Crystal record: Ru5GeSi4 (P4/mmm)

The starting structure is a calculated one from the Alexandria database (agm006110406).

How was it computed?
We optimised the atoms and lattice with plane-wave r2SCAN in our DFT code, keeping the symmetry. For comparison we relaxed it with PBEsol (our DFT code) and the machine-learned potential SevenNet-l3i5.

Computing times, on virtual CPUs of a shared AMD EPYC server
Method | k-points | One run
r2SCAN (our DFT code) | 10×10×2 | 30 s on 1 CPU
PBEsol (our DFT code) | 10×10×2 | 25 s on 1 CPU
TM (VASP) | 10×10×2 | not given
MS2 (GPAW) | 10×10×2 | not given
HSE06 (our DFT code) | 10×10×2 | 50 s on 4 CPUs
HISS (our DFT code) | 10×10×2 | 55 s on 4 CPUs
SevenNet-l3i5 | n/a | under 1 s on 1 CPU
One run is the wall time to compute the 10-atom cell from scratch, at fixed geometry with those k-points, plus any analysis of its bands, orbitals and charges, which differs between methods.

The resistivity is only the part that phonons cause in a perfect, ordered crystal, by the Boltzmann equation with harmonic phonons and no thermal expansion. In tests, half of 74 compounds measured 1.1 to 2 times r2SCAN's value, or 1.2 to 2.1 times PBEsol's, in part from their defects. A quarter measured more, carbides often several times as much, and a few about a third less than was computed. The mean over directions is the inverse of the mean conductivity, and is near a polycrystal's value. The density of states is a broadened average over interpolated bands, and can be 20% or more from the value at the Fermi level itself. A review of the runs doubts the density of states from r2SCAN (our DFT code), PBEsol (our DFT code), TM (VASP), MS2 (GPAW), HSE06 (our DFT code) and HISS (our DFT code), as the k-mesh, or the interpolation on it, may be too coarse.

What does the calculation predict?
Property | r2SCAN | PBEsol | SevenNet-l3i5
Formation energy (eV/atom) | −0.563 | −0.635 | −0.546
Volume per atom (Å³) | 12.61 | 12.55 | 12.99
Resistivity from phonons at 300 K (mean over directions), in μΩ cm | 5.3 | 5.0 | n/a
Bulk modulus (GPa) | n/a | 270 | 260
Density of states at E_F (states/eV per atom) | 0.10 | 0.10 | n/a

It has no band gap in r2SCAN. It has none in HSE06 or HISS either.

What is known of its stability?
At 0 K, r2SCAN finds no imaginary vibration in a supercell of 320 atoms.

Where are the atoms?
The crystal is tetragonal (P4/mmm). Its primitive cell in POSCAR format:
Ru5GeSi4
1.0
2.9295 0 0
0 2.9295 0
0 0 14.6894
Si Ge Ru
4 1 5
Direct
0.5 0.5 0.099
0.5 0.5 0.901
0.5 0.5 0.2971
0.5 0.5 0.7029
0.5 0.5 0.5
0 0 0
0 0 0.1974
0 0 0.8026
0 0 0.3943
0 0 0.6057